Relaxed structures: SnGe8Si3

In SnGe8Si3, every Si atom was replaced by C or Pb. Each began in the structure of SnGe8Si3, and the atoms and the lattice relaxed within its symmetry.

SnGe8Si3 (Pmm2), relaxed in HSE06 (our DFT code):
{"group": "Pmm2", "cell": {"a": 4.018, "b": 4.021, "c": 17.106}, "sites": [["Ge", "1a", 0, 0, 0.3434], ["Ge", "1a", 0, 0, 0.9945], ["Ge", "1b", 0, 0.5, 0.5923], ["Ge", "1b", 0, 0.5, 0.9113], ["Ge", "1c", 0.5, 0, 0.426], ["Ge", "1d", 0.5, 0.5, 0.1527], ["Ge", "1d", 0.5, 0.5, 0.509], ["Ge", "1d", 0.5, 0.5, 0.828], ["Si", "1a", 0, 0, 0.6721], ["Si", "1c", 0.5, 0, 0.0741], ["Si", "1c", 0.5, 0, 0.7483], ["Sn", "1b", 0, 0.5, 0.2483]]}

SnGe8Si3 (Pmm2), relaxed in HSEsol (our DFT code):
{"group": "Pmm2", "cell": {"a": 3.987, "b": 3.99, "c": 16.966}, "sites": [["Ge", "1a", 0, 0, 0.3435], ["Ge", "1a", 0, 0, 0.9945], ["Ge", "1b", 0, 0.5, 0.592], ["Ge", "1b", 0, 0.5, 0.9114], ["Ge", "1c", 0.5, 0, 0.4259], ["Ge", "1d", 0.5, 0.5, 0.1529], ["Ge", "1d", 0.5, 0.5, 0.5088], ["Ge", "1d", 0.5, 0.5, 0.8283], ["Si", "1a", 0, 0, 0.6718], ["Si", "1c", 0.5, 0, 0.0741], ["Si", "1c", 0.5, 0, 0.7485], ["Sn", "1b", 0, 0.5, 0.2484]]}

SnGe8Si3 (Pmm2), relaxed in LDA (CP2K):
{"group": "Pmm2", "cell": {"a": 3.961, "b": 3.964, "c": 16.827}, "sites": [["Ge", "1a", 0, 0, 0.3431], ["Ge", "1a", 0, 0, 0.9946], ["Ge", "1b", 0, 0.5, 0.5915], ["Ge", "1b", 0, 0.5, 0.9116], ["Ge", "1c", 0.5, 0, 0.4256], ["Ge", "1d", 0.5, 0.5, 0.1536], ["Ge", "1d", 0.5, 0.5, 0.5084], ["Ge", "1d", 0.5, 0.5, 0.8285], ["Si", "1a", 0, 0, 0.6716], ["Si", "1c", 0.5, 0, 0.0745], ["Si", "1c", 0.5, 0, 0.7485], ["Sn", "1b", 0, 0.5, 0.2486]]}

SnGe8C3 (Pmm2), unstable to distortion according to a learned potential, relaxed in PBEsol (our DFT code):
{"group": "Pmm2", "cell": {"a": 3.471, "b": 3.818, "c": 16.254}, "sites": [["C", "1a", 0, 0, 0.3064], ["C", "1b", 0, 0.5, 0.2599], ["C", "1b", 0, 0.5, 0.9416], ["Ge", "1a", 0, 0, 0.0029], ["Ge", "1a", 0, 0, 0.6501], ["Ge", "1b", 0, 0.5, 0.5618], ["Ge", "1c", 0.5, 0, 0.1059], ["Ge", "1c", 0.5, 0, 0.3707], ["Ge", "1d", 0.5, 0.5, 0.1953], ["Ge", "1d", 0.5, 0.5, 0.461], ["Ge", "1d", 0.5, 0.5, 0.8756], ["Sn", "1c", 0.5, 0, 0.7688]]}

SnGe8C3 (Pmm2), unstable to distortion according to a learned potential, relaxed in HSE06 (our DFT code):
{"group": "Pmm2", "cell": {"a": 3.567, "b": 3.752, "c": 16.184}, "sites": [["C", "1a", 0, 0, 0.3095], ["C", "1b", 0, 0.5, 0.257], ["C", "1b", 0, 0.5, 0.94], ["Ge", "1a", 0, 0, 0.0064], ["Ge", "1a", 0, 0, 0.6521], ["Ge", "1b", 0, 0.5, 0.5616], ["Ge", "1c", 0.5, 0, 0.1017], ["Ge", "1c", 0.5, 0, 0.373], ["Ge", "1d", 0.5, 0.5, 0.1928], ["Ge", "1d", 0.5, 0.5, 0.465], ["Ge", "1d", 0.5, 0.5, 0.8752], ["Sn", "1c", 0.5, 0, 0.7656]]}

SnGe8C3 (Pmm2), unstable to distortion according to a learned potential, relaxed in HSEsol (our DFT code):
{"group": "Pmm2", "cell": {"a": 3.54, "b": 3.718, "c": 16.056}, "sites": [["C", "1a", 0, 0, 0.3092], ["C", "1b", 0, 0.5, 0.2574], ["C", "1b", 0, 0.5, 0.9401], ["Ge", "1a", 0, 0, 0.0064], ["Ge", "1a", 0, 0, 0.6521], ["Ge", "1b", 0, 0.5, 0.5615], ["Ge", "1c", 0.5, 0, 0.1018], ["Ge", "1c", 0.5, 0, 0.3726], ["Ge", "1d", 0.5, 0.5, 0.1931], ["Ge", "1d", 0.5, 0.5, 0.465], ["Ge", "1d", 0.5, 0.5, 0.8753], ["Sn", "1c", 0.5, 0, 0.7655]]}

SnGe8Pb3 (Pmm2), relaxed in HSE06 (our DFT code):
{"group": "Pmm2", "cell": {"a": 4.217, "b": 4.307, "c": 18.637}, "sites": [["Ge", "1a", 0, 0, 0.3406], ["Ge", "1a", 0, 0, 0.996], ["Ge", "1b", 0, 0.5, 0.5613], ["Ge", "1b", 0, 0.5, 0.924], ["Ge", "1c", 0.5, 0, 0.4144], ["Ge", "1d", 0.5, 0.5, 0.1732], ["Ge", "1d", 0.5, 0.5, 0.4871], ["Ge", "1d", 0.5, 0.5, 0.8492], ["Pb", "1a", 0, 0, 0.6494], ["Pb", "1c", 0.5, 0, 0.086], ["Pb", "1c", 0.5, 0, 0.7614], ["Sn", "1b", 0, 0.5, 0.2575]]}

SnGe8Pb3 (Pmm2), relaxed in HSEsol (our DFT code):
{"group": "Pmm2", "cell": {"a": 4.173, "b": 4.263, "c": 18.429}, "sites": [["Ge", "1a", 0, 0, 0.3408], ["Ge", "1a", 0, 0, 0.9956], ["Ge", "1b", 0, 0.5, 0.5616], ["Ge", "1b", 0, 0.5, 0.9237], ["Ge", "1c", 0.5, 0, 0.4147], ["Ge", "1d", 0.5, 0.5, 0.1731], ["Ge", "1d", 0.5, 0.5, 0.4874], ["Ge", "1d", 0.5, 0.5, 0.8489], ["Pb", "1a", 0, 0, 0.6497], ["Pb", "1c", 0.5, 0, 0.0857], ["Pb", "1c", 0.5, 0, 0.7612], ["Sn", "1b", 0, 0.5, 0.2576]]}

SnGe8Pb3 (Pmm2), relaxed in LDA (CP2K):
{"group": "Pmm2", "cell": {"a": 4.139, "b": 4.223, "c": 18.107}, "sites": [["Ge", "1a", 0, 0, 0.341], ["Ge", "1a", 0, 0, 0.9953], ["Ge", "1b", 0, 0.5, 0.564], ["Ge", "1b", 0, 0.5, 0.9226], ["Ge", "1c", 0.5, 0, 0.4157], ["Ge", "1d", 0.5, 0.5, 0.1719], ["Ge", "1d", 0.5, 0.5, 0.489], ["Ge", "1d", 0.5, 0.5, 0.847], ["Pb", "1a", 0, 0, 0.6513], ["Pb", "1c", 0.5, 0, 0.085], ["Pb", "1c", 0.5, 0, 0.7601], ["Sn", "1b", 0, 0.5, 0.257]]}
